Relaxed structures: Si3CGe2

Biaxial strain was applied to Si3CGe2 in the (001) plane. Positive strain is tensile. Indices refer to the conventional cell of the ordered crystal (Imm2). The atoms and the rest of the lattice relaxed, so that the only stress is the imposed one.

Si3CGe2 (Imm2), +1.5% biaxial strain in the (001) plane, relaxed in PBEsol (GPAW):
{"group": "Imm2", "cell": {"a": 3.653, "b": 11.104, "c": 5.099}, "sites": [["C", "2b", 0, 0.5, 0.7515], ["Ge", "4d", 0, 0.1639, 0.7542], ["Si", "2a", 0, 0, 0.0622], ["Si", "4d", 0, 0.3583, 0.9639]]}

Si3CGe2 (Imm2), +3% biaxial strain in the (001) plane, relaxed in PBEsol (GPAW):
{"group": "Imm2", "cell": {"a": 3.707, "b": 11.268, "c": 5.032}, "sites": [["C", "2b", 0, 0.5, 0.7523], ["Ge", "4d", 0, 0.1646, 0.7539], ["Si", "2a", 0, 0, 0.0615], ["Si", "4d", 0, 0.3588, 0.9641]]}

Si3CGe2 (Imm2), +4.5% biaxial strain in the (001) plane, relaxed in PBEsol (GPAW):
{"group": "Imm2", "cell": {"a": 3.761, "b": 11.433, "c": 4.962}, "sites": [["C", "2b", 0, 0.5, 0.7531], ["Ge", "4d", 0, 0.1653, 0.7536], ["Si", "2a", 0, 0, 0.0612], ["Si", "4d", 0, 0.3592, 0.9643]]}

Si3CGe2 (Imm2), +4.5% biaxial strain in the (001) plane, other dimensions held, relaxed in PBEsol (GPAW):
{"group": "Imm2", "cell": {"a": 3.761, "b": 11.433, "c": 5.166}, "sites": [["C", "2b", 0, 0.5, 0.7562], ["Ge", "4d", 0, 0.1644, 0.752], ["Si", "2a", 0, 0, 0.0601], ["Si", "4d", 0, 0.3588, 0.9649]]}
